Relaxed structures: Y2BiO2

A uniaxial stress strained Y2BiO2 along [100]. Positive strain is tensile. The atoms and the rest of the lattice relaxed, so that the only stress is the imposed one.

Y2BiO2 (I4/mmm), relaxed in LDA (CP2K):
{"group": "I4/mmm", "cell": {"a": 3.799, "c": 13.161}, "sites": [["Bi", "2a", 0, 0, 0], ["O", "4d", 0, 0.5, 0.25], ["Y", "4e", 0, 0, 0.3328]]}

Y2BiO2 (I4/mmm), +1.2% uniaxial strain along [100], relaxed in r2SCAN (our DFT code):
{"group": "Immm", "cell": {"a": 3.837, "b": 3.915, "c": 13.474}, "sites": [["Bi", "2a", 0, 0, 0], ["O", "4j", 0, 0.5, 0.2511], ["Y", "4i", 0, 0, 0.3313]]}

Y2BiO2 (I4/mmm), +1.2% uniaxial strain along [100], relaxed in PBEsol (our DFT code):
{"group": "Immm", "cell": {"a": 3.81, "b": 3.883, "c": 13.327}, "sites": [["Bi", "2a", 0, 0, 0], ["O", "4j", 0, 0.5, 0.2512], ["Y", "4i", 0, 0, 0.3318]]}

Y2BiO2 (I4/mmm), +1.2% uniaxial strain along [100], relaxed in LDA (CP2K):
{"group": "Immm", "cell": {"a": 3.771, "b": 3.845, "c": 13.14}, "sites": [["Bi", "2a", 0, 0, 0], ["O", "4j", 0, 0.5, 0.2513], ["Y", "4i", 0, 0, 0.3326]]}

Y2BiO2 (I4/mmm), +2.4% uniaxial strain along [100], relaxed in r2SCAN (our DFT code):
{"group": "Immm", "cell": {"a": 3.809, "b": 3.962, "c": 13.457}, "sites": [["Bi", "2a", 0, 0, 0], ["O", "4j", 0, 0.5, 0.2522], ["Y", "4i", 0, 0, 0.3311]]}

Y2BiO2 (I4/mmm), +2.4% uniaxial strain along [100], relaxed in PBEsol (our DFT code):
{"group": "Immm", "cell": {"a": 3.783, "b": 3.929, "c": 13.307}, "sites": [["Bi", "2a", 0, 0, 0], ["O", "4j", 0, 0.5, 0.2523], ["Y", "4i", 0, 0, 0.3316]]}

Y2BiO2 (I4/mmm), +2.4% uniaxial strain along [100], relaxed in LDA (CP2K):
{"group": "Immm", "cell": {"a": 3.747, "b": 3.89, "c": 13.119}, "sites": [["Bi", "2a", 0, 0, 0], ["O", "4j", 0, 0.5, 0.2523], ["Y", "4i", 0, 0, 0.3324]]}

Y2BiO2 (I4/mmm), +3.6% uniaxial strain along [100], relaxed in r2SCAN (our DFT code):
{"group": "Immm", "cell": {"a": 3.794, "b": 4.008, "c": 13.426}, "sites": [["Bi", "2a", 0, 0, 0], ["O", "4j", 0, 0.5, 0.253], ["Y", "4i", 0, 0, 0.3309]]}

Y2BiO2 (I4/mmm), +3.6% uniaxial strain along [100], relaxed in PBEsol (our DFT code):
{"group": "Immm", "cell": {"a": 3.766, "b": 3.975, "c": 13.279}, "sites": [["Bi", "2a", 0, 0, 0], ["O", "4j", 0, 0.5, 0.2532], ["Y", "4i", 0, 0, 0.3314]]}

Y2BiO2 (I4/mmm), +3.6% uniaxial strain along [100], relaxed in LDA (CP2K):
{"group": "Immm", "cell": {"a": 3.73, "b": 3.936, "c": 13.09}, "sites": [["Bi", "2a", 0, 0, 0], ["O", "4j", 0, 0.5, 0.2533], ["Y", "4i", 0, 0, 0.3322]]}

Y2BiO2 (I4/mmm), +3.6% uniaxial strain along [100], other dimensions held, relaxed in r2SCAN (our DFT code):
{"group": "Immm", "cell": {"a": 3.869, "b": 4.008, "c": 13.491}, "sites": [["Bi", "2a", 0, 0, 0], ["O", "4j", 0, 0.5, 0.2518], ["Y", "4i", 0, 0, 0.3296]]}

Y2BiO2 (I4/mmm), +3.6% uniaxial strain along [100], other dimensions held, relaxed in PBEsol (our DFT code):
{"group": "Immm", "cell": {"a": 3.837, "b": 3.975, "c": 13.35}, "sites": [["Bi", "2a", 0, 0, 0], ["O", "4j", 0, 0.5, 0.252], ["Y", "4i", 0, 0, 0.3301]]}

Y2BiO2 (I4/mmm), +3.6% uniaxial strain along [100], other dimensions held, relaxed in LDA (CP2K):
{"group": "Immm", "cell": {"a": 3.799, "b": 3.936, "c": 13.162}, "sites": [["Bi", "2a", 0, 0, 0], ["O", "4j", 0, 0.5, 0.252], ["Y", "4i", 0, 0, 0.3309]]}
